Relaxed structures: PbZrO3

Biaxial strain was applied to PbZrO3 in the (001) plane. Positive strain is tensile. The atoms and the rest of the lattice relaxed, so that the only stress is the imposed one.

PbZrO3 (P4mm), -0.75% biaxial strain in the (001) plane, relaxed in PBEsol (Quantum ESPRESSO):
{"group": "P4mm", "cell": {"a": 4.083, "c": 4.288}, "sites": [["O", "1b", 0.5, 0.5, 0.0261], ["O", "2c", 0, 0.5, 0.4836], ["Pb", "1a", 0, 0, 0.1298], ["Zr", "1b", 0.5, 0.5, 0.567]]}

PbZrO3 (P4mm), +0.75% biaxial strain in the (001) plane, relaxed in PBEsol (Quantum ESPRESSO):
{"group": "P4mm", "cell": {"a": 4.144, "c": 4.219}, "sites": [["O", "1b", 0.5, 0.5, 0.0262], ["O", "2c", 0, 0.5, 0.4871], ["Pb", "1a", 0, 0, 0.1315], ["Zr", "1b", 0.5, 0.5, 0.5582]]}

PbZrO3 (P4mm), +1.5% biaxial strain in the (001) plane, relaxed in PBEsol (Quantum ESPRESSO):
{"group": "P4mm", "cell": {"a": 4.175, "c": 4.193}, "sites": [["O", "1b", 0.5, 0.5, 0.0258], ["O", "2c", 0, 0.5, 0.4883], ["Pb", "1a", 0, 0, 0.1334], ["Zr", "1b", 0.5, 0.5, 0.5545]]}

PbZrO3 (P4mm), +1.5% biaxial strain in the (001) plane, other dimensions held, relaxed in PBEsol (Quantum ESPRESSO):
{"group": "P4mm", "cell": {"a": 4.175, "c": 4.251}, "sites": [["O", "1b", 0.5, 0.5, 0.0224], ["O", "2c", 0, 0.5, 0.4863], ["Pb", "1a", 0, 0, 0.1375], ["Zr", "1b", 0.5, 0.5, 0.5577]]}
